Crystal record: LuScTa2Se8 (Cm)

This crystal was built from ScTaSe4 (Cmc21; itself made from LaTaO4 by substitution) by replacing 50% of the Sc by Lu in an ordered pattern.

Method
We optimised the atoms and lattice with plane-wave PBE in GPAW, keeping the symmetry. We then ran the hybrid HSE06 (VASP) on the result. For comparison we relaxed it with the machine-learned potential PET-OMat-S.

Computing times, on virtual CPUs of a shared server
Method | k-points | One run
PBE (GPAW) | 6×6×4 | 5.5 min on 8 CPUs
r2SCAN (VASP) | 6×6×4 | not given
HSE06 (VASP) | 3×3×2 | not given
PET-OMat-S | n/a | under 1 s on 1 CPU
One run is the wall time to compute the 12-atom cell from scratch, at fixed geometry with those k-points, plus any analysis of its bands, orbitals and charges, which differs between methods.

A machine-learned potential finds that this structure, once disturbed, distorts and gains at least 6 meV per atom.

Structure
{"space_group": "Cm (No. 8)", "abc_angstrom": [19.303, 5.022, 6.852], "angles": [90, 93.44, 90], "sites": [["Lu", "2a", 0.7843, 0, 0.0964], ["Sc", "2a", 0.2279, 0, 0.5521], ["Se", "2a", 0.8894, 0, 0.8131], ["Se", "2a", 0.1041, 0, 0.3519], ["Se", "2a", 0.4766, 0, 0.0815], ["Se", "2a", 0.5209, 0, 0.5891], ["Se", "2a", 0.7167, 0, 0.448], ["Se", "2a", 0.2825, 0, 0.9093], ["Se", "2a", 0.6477, 0, 0.937], ["Se", "2a", 0.348, 0, 0.3877], ["Ta", "2a", 0.5894, 0, 0.2398], ["Ta", "2a", 0.4126, 0, 0.7274]]}

Properties
Band gap (eV): PBE gives 0.66, HSE06 gives 1.20
Formation energy (eV/atom): PBE gives −0.924, PET-OMat-S gives −0.920
Volume per atom (Å³): PBE gives 27.63, PET-OMat-S gives 27.86

In PBE the gap is indirect; the valence edge is mainly Se p and Ta d; the conduction edge is mainly Ta d.

Stability
At 0 K, PET-OMat-S finds it unstable against strain.